TaV2W2Si10 (I4/mmm)

The starting structure is a calculated one, made by putting other elements into a structure from the Materials Project or the Crystallography Open Database and relaxing it with the learned potential PET-OMat.

We optimised the atoms and lattice with plane-wave r2SCAN in our DFT code, keeping the symmetry. For comparison we relaxed it with PBEsol (our DFT code), the machine-learned potential PET-MAD-S 1.6 and the hybrid HSE06 (our DFT code).

Computing times, on virtual CPUs of a shared AMD EPYC server
Method | k-points | One run
r2SCAN (our DFT code) | 9×9×9 | 70 s on 2 CPUs
r2SCAN (VASP) | 9×9×9 | not given
PBEsol (our DFT code) | 9×9×9 | 51 s on 2 CPUs
rMS-RPBEl (VASP) | 9×9×9 | not given
r2SCAN+SOC (our DFT code) | 9×9×9 | 51 s on 12 CPUs
HSE06 (our DFT code) | 9×9×9 | 65 s on 16 CPUs
HISS (our DFT code) | 9×9×9 | 2 min on 16 CPUs
PET-MAD-S 1.6 | n/a | under 1 s on 1 CPU
One run is the wall time to compute the 15-atom cell from scratch, at fixed geometry with those k-points, plus any analysis of its bands, orbitals and charges, which differs between methods.

HSE06 tends to make a metal's bands too wide and its moments too large, so a GGA is often nearer to measurement. The density of states is a broadened average over interpolated bands, and can be 20% or more from the value at the Fermi level itself.

{"space_group": "I4/mmm (No. 139)", "abc_angstrom": [3.186, 3.186, 39.297], "angles": [90, 90, 90], "sites": [["Si", "4e", 0, 0, 0.0694], ["Si", "4e", 0, 0, 0.1327], ["Si", "4e", 0, 0, 0.2669], ["Si", "4e", 0, 0, 0.3339], ["Si", "4e", 0, 0, 0.4634], ["V", "4e", 0, 0, 0.3986], ["Ta", "2a", 0, 0, 0], ["W", "4e", 0, 0, 0.2002]]}

At 0 K, PBEsol finds no imaginary vibration at the zone centre.

Method | Formation energy (eV/atom) | Bulk modulus (GPa) | Density of states within 0.4 eV of E_F (states/eV per atom) | Shear modulus (GPa)
r2SCAN | −0.357 | n/a | 0.27 | n/a
PBEsol | −0.493 | 205 | 0.29 | 173
PET-MAD-S 1.6 | −0.361 | 188 | n/a | 166
HSE06 | −0.418 | n/a | 0.22 | n/a